Crystal record: HoCrP2 (P4/nmm)

The starting structure is that of SmAuAs2 (Cmce), with Sm replaced by Ho, Au replaced by Cr, and As replaced by P.

VASP relaxed the atoms and the lattice in PBE, with PBE PAW potentials (P, Cr_pv, Ho_3), a 520 eV cutoff, Gaussian smearing of 0.1 eV and 7×7×2 k-points along the computed cell's own vectors. The spins are collinear and spin–orbit coupling is left out, so no moment has an orbital part. An atom's moment is the part within a sphere round it, so the atoms' moments needn't add up to the cell's. In a test, such moments on V to Ni lay typically 0.2 to 0.4 μB from measured ordered moments. In a test, a search of spin orders like the one below ended with antiparallel spins for three in four known antiferromagnets, and with parallel ones for seven in eight ferromagnets.

Computing times, on virtual CPUs of a shared Intel Xeon server
Method | k-points | Work | Runs | Total CPU time
PBE (VASP) | 7×7×2 | 1 cell of 16 atoms, relaxed | 10 | 4.2 h
A total includes any relaxation, mostly from another method's geometry, and further runs for band edges, spin states, other properties or references, whose cells and meshes can differ.

The 4f electrons of Ho are frozen in the core, as in Ho³⁺, so no computed moment includes theirs. By Hund's rules the free ion has 10 μB, from spin and orbit together, and a crystal's field can lower that. The PBE formation energy is against the pure elements, each relaxed by the same method, and has no fitted corrections. In a test on known compounds, such values lay typically 0.05 eV per atom from measured enthalpies, and over 0.18 in one case of ten. It doesn't show whether the crystal is stable against other compounds.

The crystal is tetragonal (P4/nmm). Its 16-atom cell in extended XYZ format, in Å:
16
Lattice="2.6036 -2.6036 0 2.6036 2.6036 0 0 0 19.698" pbc="T T T"
P 2.604 1.302 6.403
P 2.604 -1.302 13.295
P 2.604 -1.302 3.446
P 2.604 1.302 16.252
P 3.905 0 9.849
P 3.905 0 0
P 1.302 0 9.849
P 1.302 0 0
Cr 3.905 0 4.924
Cr 3.905 0 14.773
Cr 1.302 0 14.773
Cr 1.302 0 4.924
Ho 2.604 -1.302 7.66
Ho 2.604 1.302 12.038
Ho 2.604 1.302 2.189
Ho 2.604 -1.302 17.509

Spin moments in μB, without the 4f electrons of Ho, in the same order of atoms:
PBE: 0.00 0.00 0.00 0.00 0.01 0.01 −0.01 −0.01 1.38 1.38 −1.38 −1.38 0.00 0.00 0.00 0.00

Net spin moment of the 16-atom cell, without the 4f electrons of Ho: PBE gives 0.00 μB
Formation energy: PBE gives −0.907 eV/atom
Volume: PBE gives 16.69 Å³ per atom

In PBE the state given has antiparallel spins that cancel, and no gap or one of under 0.1 eV. Its spins started with sizes of 3 μB on Cr. The crystal was first relaxed from a start with parallel spins, and two other patterns of signs were then tried at that geometry. The lower lay 30 meV per atom of Cr below the first state, so it was relaxed in its turn and is the one given. The first had parallel spins, with a net moment of 2.80 μB for this cell. An order that wasn't tried may lie lower. The relaxation kept the symmetry of the atoms and their starting spins. Any distortions of under 0.02 Å were then averaged out. The crystal started in the space group Cmce and ended in P4/nmm. That change may belong to this one state at 0 K, and need not be seen in a sample.